Crystal record: TlSbCl6 (C2/m)

This crystal was derived from TlSbF6 (C2/m) by replacing F by Cl.

We optimised the atoms and lattice with plane-wave PBEsol in our DFT code, keeping the symmetry. We then ran the hybrid HSE06 (our DFT code) and the hybrid HISS (our DFT code) on the result. For comparison we relaxed it with r2SCAN (our DFT code).

Computing times, on virtual CPUs of a shared AMD EPYC server
Method | k-points | One run
PBEsol (our DFT code) | 4×4×4 | 23 s on 1 CPU
r2SCAN (our DFT code) | 4×4×4 | 27 s on 1 CPU
HSE06 (our DFT code) | 2×2×2 | 35 s on 1 CPU
HISS (our DFT code) | 2×2×2 | 42 s on 1 CPU
HSE06+BSE (VASP) | 6×6×5 | not given
One run is the wall time to compute the 8-atom cell from scratch, at fixed geometry with those k-points, plus any analysis of its bands, orbitals and charges, which differs between methods. The time of a method with +BSE in its name includes its semilocal bands and screening, but not the run whose gap it borrows.

The cell's proportions changed by 42% as it relaxed. Spin-orbit coupling is left out of the properties listed below, though the crystal holds Sb and Tl. HISS is a doubly range-separated hybrid on PBE, with exact exchange only at middle range.

Property | Method and value
Band gap (eV) | PBEsol gives 1.87, HSE06 gives 2.99, r2SCAN gives 2.41, HISS gives 3.45
Formation energy (eV/atom) | PBEsol gives −0.830, r2SCAN gives −0.974
Volume per atom (Å³) | PBEsol gives 31.33, r2SCAN gives 31.63
Bulk modulus (GPa) | PBEsol gives 7, r2SCAN gives 9
Harmonic-mean hole mass (m_e) | PBEsol gives 1.55
Long-wavelength refractive index | PBEsol gives 1.84, r2SCAN gives 1.76
Shear modulus (GPa) | PBEsol gives 3, r2SCAN gives 3

In PBEsol the gap is indirect; the valence edge is mainly Cl p; the conduction edge is mainly Cl p and Sb s. TASK in the program GPAW has no result, as it didn't converge within the allowed steps. Excitons were added by the Bethe-Salpeter equation (HSE06+BSE, in VASP), on r2SCAN bands moved rigidly to the gap of HSE06. In tests, such excitons' binding energies lay 10 to 90% above those of published calculations. The ions are held still. In a polar crystal their screening weakens the real binding, at times severalfold if it is well under 1 eV. HSE06's gap is often 1 to 3 eV too narrow in a wide-gap crystal, and about 1 eV in a thin film, which puts the excitons too low by as much, and an index up to 15% too high. In HSE06+BSE, the lowest direct exciton's binding energy is 1.68 eV and the lowest bright exciton's energy is 1.91 eV. The binding energy counts from the smallest direct gap, and that exciton is dark or weak.

At 0 K, PBEsol finds a vibration that is very soft or unstable.

The crystal is monoclinic (C2/m). Its primitive cell in fractional coordinates:
a, b, c = 6.221, 6.221, 8.295 Å; α, β, γ = 117.91°, 117.91°, 76.81°
Cl 0.2545 0.2545 0.4964
Cl 0.7455 0.7455 0.5036
Cl 0.8506 0.4149 0.7586
Cl 0.1494 0.5851 0.2414
Cl 0.5851 0.1494 0.2414
Cl 0.4149 0.8506 0.7586
Sb 0.5 0.5 0.5
Tl 0 0 0